Relaxed structures: Sc12MnCoTe4

Biaxial strain was applied to Sc12MnCoTe4 in the (0001) plane. Positive strain is tensile. The atoms and the rest of the lattice relaxed, so that the only stress is the imposed one.

Sc12MnCoTe4 (P-62m), +0.75% biaxial strain in the (0001) plane, relaxed in PBEsol (VASP):
{"group": "P-62m", "cell": {"a": 7.681, "c": 7.445}, "sites": [["Co", "1b", 0, 0, 0.5], ["Mn", "1a", 0, 0, 0], ["Sc", "3f", 0, 0.6155, 0], ["Sc", "3g", 0, 0.6121, 0.5], ["Sc", "6i", 0, 0.2339, 0.251], ["Te", "4h", "1/3", "2/3", 0.2509]]}

Sc12MnCoTe4 (P-62m), +1.5% biaxial strain in the (0001) plane, relaxed in PBEsol (VASP):
{"group": "P-62m", "cell": {"a": 7.738, "c": 7.403}, "sites": [["Co", "1b", 0, 0, 0.5], ["Mn", "1a", 0, 0, 0], ["Sc", "3f", 0, 0.6164, 0], ["Sc", "3g", 0, 0.6116, 0.5], ["Sc", "6i", 0, 0.2337, 0.2515], ["Te", "4h", "1/3", "2/3", 0.2508]]}

Sc12MnCoTe4 (P-62m), +2.25% biaxial strain in the (0001) plane, relaxed in PBEsol (VASP):
{"group": "P-62m", "cell": {"a": 7.795, "c": 7.364}, "sites": [["Co", "1b", 0, 0, 0.5], ["Mn", "1a", 0, 0, 0], ["Sc", "3f", 0, 0.6172, 0], ["Sc", "3g", 0, 0.6111, 0.5], ["Sc", "6i", 0, 0.2335, 0.252], ["Te", "4h", "1/3", "2/3", 0.2507]]}

Sc12MnCoTe4 (P-62m), +2.25% biaxial strain in the (0001) plane, other dimensions held, relaxed in PBEsol (VASP):
{"group": "P-62m", "cell": {"a": 7.795, "c": 7.489}, "sites": [["Co", "1b", 0, 0, 0.5], ["Mn", "1a", 0, 0, 0], ["Sc", "3f", 0, 0.6179, 0], ["Sc", "3g", 0, 0.6126, 0.5], ["Sc", "6i", 0, 0.2324, 0.2516], ["Te", "4h", "1/3", "2/3", 0.2509]]}
